Trigonal Cs2KInCl6 from first principles

Cs2KInCl6 was derived from K3InCl6 (R-3) by replacing 66.7% of the K by Cs in an ordered pattern.

Structure relaxed by HSE06 in our DFT code. Also run on that structure: MS2 (GPAW). Relaxed separately: r2SCAN (our DFT code) and the machine-learned potential PET-OMAD-S.

Computing times, on virtual CPUs of a shared AMD EPYC server
Method | k-points | One run
HSE06 (our DFT code) | 4×4×4 | 96 s on 2 CPUs
r2SCAN (our DFT code) | 4×4×4 | 50 s on 1 CPU
MS2 (GPAW) | 4×4×4 | not given
Hartree-Fock (our DFT code) | 2×2×2 | 81 s on 1 CPU
PET-OMAD-S | n/a | under 1 s on 1 CPU
One run is the wall time to compute the 10-atom cell from scratch, at fixed geometry with those k-points, plus any analysis of its bands, orbitals and charges, which differs between methods. Semilocal runs correct the energies, forces and stresses of Hartree-Fock (our DFT code) for a coarse k-mesh, and a single run's time leaves them out.

The crystal is trigonal, R-3 (No. 148, hexagonal axes), with a = 7.905 Å, c = 18.757 Å. Its sites are Cl 18f (0.2323, 0.3693, 0.0892); K 3a (0, 0, 0); Cs 6c (0, 0, 0.2525); In 3b (0, 0, 1/2). In has 6 Cl at 2.53 Å.

Method | Band gap (eV) | Formation energy (eV/atom) | Volume per atom (Å³) | Harmonic-mean electron mass (m_e)
HSE06 | 5.08 | −1.830 | 33.84 | n/a
r2SCAN | 4.31 | −1.997 | 33.01 | 0.602
PET-OMAD-S | n/a | −1.737 | 32.21 | n/a
MS2 | 4.28 | n/a | n/a | n/a

Hartree-Fock typically makes a semiconductor's gap 5.9 eV too wide. Hartree-Fock in our DFT code disagrees on the band gap, giving 12.22 eV. BLYP in our DFT code disagrees on the volume per atom, giving 36.71 Å³.

At 0 K, HSE06 finds no imaginary vibration at the zone centre, though PBEsol in the program VASP finds it unstable against strain.